Relaxed structures: Hf7ZrC8

One point defect at a time was put into Hf7ZrC8: C vacancy (site 2 of 4); C vacancy (site 3 of 4); N interstitial. The perfect cell has 32 atoms. Its lattice was held, and the atoms relaxed.

A neutral C vacancy (site 2 of 4) in Hf7ZrC8 (P4/mmm), 32-atom cell, relaxed in PBE (VASP):
{"group": "I4mm", "cell": {"a": 6.582, "c": 18.621}, "sites": [["C", "2a", 0, 0, 0.127], ["C", "2a", 0, 0, 0.6248], ["C", "2a", 0, 0, 0.8742], ["C", "4b", 0, 0.5, 0.1251], ["C", "4b", 0, 0.5, 0.3749], ["C", "8c", 0.2491, 0.2491, 0.2507], ["C", "8c", 0.2492, 0.2492, 0.4994], ["Hf", "2a", 0, 0, 0.2461], ["Hf", "2a", 0, 0, 0.7482], ["Hf", "4b", 0, 0.5, 0.2503], ["Hf", "4b", 0, 0.5, 0.4997], ["Hf", "8c", 0.2424, 0.2424, 0.8747], ["Hf", "8c", 0.25, 0.25, 0.1252], ["Zr", "2a", 0, 0, 0.0019], ["Zr", "2a", 0, 0, 0.5038]]}

A neutral C vacancy (site 3 of 4) in Hf7ZrC8 (P4/mmm), 32-atom cell, relaxed in PBE (VASP):
{"group": "Fmmm", "cell": {"a": 9.309, "b": 9.309, "c": 18.621}, "sites": [["C", "4a", 0, 0, 0], ["C", "8e", 0.25, 0.25, 0], ["C", "8f", 0.25, 0.25, 0.25], ["C", "8i", 0, 0, 0.251], ["C", "16m", 0, 0.249, 0.3764], ["C", "16n", 0.2491, 0, 0.3757], ["Hf", "8d", 0.25, 0, 0.25], ["Hf", "8g", 0.2427, 0, 0], ["Hf", "8h", 0, 0.2426, 0], ["Hf", "8i", 0, 0, 0.1266], ["Hf", "8i", 0, 0, 0.3709], ["Hf", "16j", 0.25, 0.25, 0.1244], ["Zr", "8c", 0, 0.25, 0.25]]}

A neutral N interstitial in Hf7ZrC8 (P4/mmm), 32-atom cell, relaxed in PBE (VASP):
33
Lattice="-4.6544 4.6544 0 -4.6544 -4.6544 0 4.6544 0 9.3104" pbc="T T T"
C -4.68 -2.352 0.023
C -7.008 -0.024 0.012
Zr -4.712 -0.024 0.018
Hf -7.008 2.246 0.019
C -4.68 2.303 0.023
Hf -2.353 2.36 0.018
Zr -4.649 4.63 0.018
N -2.353 -0.018 0.65
Hf -7.008 -0.024 2.344
Hf -4.68 -2.351 2.374
C -2.353 -2.36 2.365
C -4.691 -0.024 2.383
C -0.015 -0.024 2.383
Hf -4.68 2.303 2.374
C -2.353 2.313 2.366
Hf -2.353 -0.024 2.622
C -2.353 4.63 4.565
Hf -2.353 -2.352 4.678
C -0.026 -2.352 4.676
Hf -4.681 -0.024 4.678
Hf -0.026 -0.024 4.678
Hf -2.353 2.303 4.678
C -0.026 2.303 4.676
C -2.353 -0.024 4.776
Hf 2.301 -0.025 6.735
Hf -0.026 -2.352 6.976
C -2.353 -2.339 6.974
C -4.666 -0.024 6.957
Hf -2.353 -0.024 7.011
C -0.041 -0.024 6.957
C -2.353 2.29 6.974
Hf -0.026 2.303 6.976
C 2.301 -0.027 8.73
